Relaxed structures: Sc2InGa3N6

Biaxial strain was applied to Sc2InGa3N6 in the (001) plane. Positive strain is tensile. Indices refer to the conventional cell of the ordered crystal (Pm). The atoms and the rest of the lattice relaxed, so that the only stress is the imposed one.

Sc2InGa3N6 (Pm), -1% biaxial strain in the (001) plane, relaxed in PBEsol (VASP):
{"group": "Pm", "cell": {"a": 5.311, "b": 3.082, "c": 7.627, "beta": 90.12}, "sites": [["Ga", "1a", 0.6673, 0, 0.6695], ["Ga", "1a", 0.9975, 0, 0.9991], ["Ga", "1b", 0.5009, 0.5, 0.9935], ["In", "1a", 0.3346, 0, 0.3322], ["N", "1a", 0.3363, 0, 0.8398], ["N", "1a", 0.6724, 0, 0.1549], ["N", "1a", 0.993, 0, 0.5046], ["N", "1b", 0.1671, 0.5, 0.146], ["N", "1b", 0.5138, 0.5, 0.515], ["N", "1b", 0.8193, 0.5, 0.8379], ["Sc", "1b", 0.1654, 0.5, 0.6776], ["Sc", "1b", 0.8323, 0.5, 0.3299]]}

Sc2InGa3N6 (Pm), +1% biaxial strain in the (001) plane, relaxed in PBEsol (VASP):
{"group": "Pm", "cell": {"a": 5.418, "b": 3.144, "c": 7.555, "beta": 90.01}, "sites": [["Ga", "1a", 0.6695, 0, 0.6686], ["Ga", "1a", 0.9974, 0, 0.0006], ["Ga", "1b", 0.5016, 0.5, 0.9926], ["In", "1a", 0.3346, 0, 0.3321], ["N", "1a", 0.3347, 0, 0.8397], ["N", "1a", 0.6741, 0, 0.1549], ["N", "1a", 0.9929, 0, 0.5049], ["N", "1b", 0.1678, 0.5, 0.147], ["N", "1b", 0.5131, 0.5, 0.5139], ["N", "1b", 0.8171, 0.5, 0.8367], ["Sc", "1b", 0.1655, 0.5, 0.6784], ["Sc", "1b", 0.8317, 0.5, 0.3306]]}

Sc2InGa3N6 (Pm), +2% biaxial strain in the (001) plane, relaxed in PBEsol (VASP):
{"group": "Pm", "cell": {"a": 5.472, "b": 3.175, "c": 7.524, "beta": 90.12}, "sites": [["Ga", "1a", 0.0001, 0, 0.9979], ["Ga", "1a", 0.6759, 0, 0.3323], ["Ga", "1b", 0.5017, 0.5, 0.0081], ["In", "1a", 0.3357, 0, 0.6673], ["N", "1a", 0.326, 0, 0.1581], ["N", "1a", 0.6764, 0, 0.8464], ["N", "1a", 0.9925, 0, 0.4955], ["N", "1b", 0.1692, 0.5, 0.8508], ["N", "1b", 0.5124, 0.5, 0.4864], ["N", "1b", 0.8113, 0.5, 0.1663], ["Sc", "1b", 0.1664, 0.5, 0.3212], ["Sc", "1b", 0.8323, 0.5, 0.6696]]}

Sc2InGa3N6 (Pm), +2% biaxial strain in the (001) plane, other dimensions held, relaxed in PBEsol (VASP):
{"group": "Pm", "cell": {"a": 5.472, "b": 3.175, "c": 7.592, "beta": 90.07}, "sites": [["Ga", "1a", 0.0016, 0, 0.0029], ["Ga", "1a", 0.6804, 0, 0.6669], ["Ga", "1b", 0.5015, 0.5, 0.9916], ["In", "1a", 0.3363, 0, 0.3328], ["N", "1a", 0.3197, 0, 0.8441], ["N", "1a", 0.6774, 0, 0.1526], ["N", "1a", 0.9927, 0, 0.504], ["N", "1b", 0.1696, 0.5, 0.1506], ["N", "1b", 0.5122, 0.5, 0.5136], ["N", "1b", 0.8078, 0.5, 0.8318], ["Sc", "1b", 0.1676, 0.5, 0.6788], ["Sc", "1b", 0.8331, 0.5, 0.3302]]}
